ZnBa2Ca2Pd3O8 (P4/mmm)

ZnBa2Ca2Pd3O8 was modelled from HgBa2Ca2Cu3O8 (P4/mmm) by replacing Cu by Pd, then replacing Hg by Zn.

The geometry is from PBEsol (VASP, 520 eV cutoff) under symmetry constraints. Values from the machine-learned potential MACE-MPA-0 follow a separate relaxation.

Computing times, on virtual CPUs of a shared server
Method | k-points | One run
PBEsol (VASP) | 8×8×2 | 3 min on 4 CPUs
MACE-MPA-0 | n/a | under 1 s on 1 CPU
One run is the wall time to compute the 16-atom cell from scratch, at fixed geometry with those k-points, plus any analysis of its bands, orbitals and charges, which differs between methods.

The density of states is a broadened average over interpolated bands, and can be 20% or more from the value at the Fermi level itself. The orbitals' densities at the program's own Fermi level add up to more than the PBEsol density of states. Two such values in three are over 10% too low, and some by half. A review of the runs doubts the density of states, as the average over energy may be centred away from the program's own Fermi level.

{"space_group": "P4/mmm (No. 123)", "abc_angstrom": [3.962, 3.962, 15.665], "angles": [90, 90, 90], "sites": [["O", "2e", 0, 0.5, 0.5], ["O", "2g", 0, 0, 0.1121], ["O", "4i", 0, 0.5, 0.2949], ["Ca", "2h", 0.5, 0.5, 0.398], ["Pd", "2g", 0, 0, 0.3149], ["Pd", "1b", 0, 0, 0.5], ["Ba", "2h", 0.5, 0.5, 0.1743], ["Zn", "1a", 0, 0, 0]]}

At 0 K, MACE-MPA-0 finds it unstable, with imaginary vibration at the zone centre (down to 82i cm⁻¹).

Method | Formation energy (eV/atom) | Volume per atom (Å³) | Density of states within 0.4 eV of E_F (states/eV per atom)
PBEsol | −1.735 | 15.37 | 0.23
MACE-MPA-0 | −1.775 | 15.93 | n/a

It has no band gap in PBEsol, and the states at the Fermi level are mainly Pd d and O p.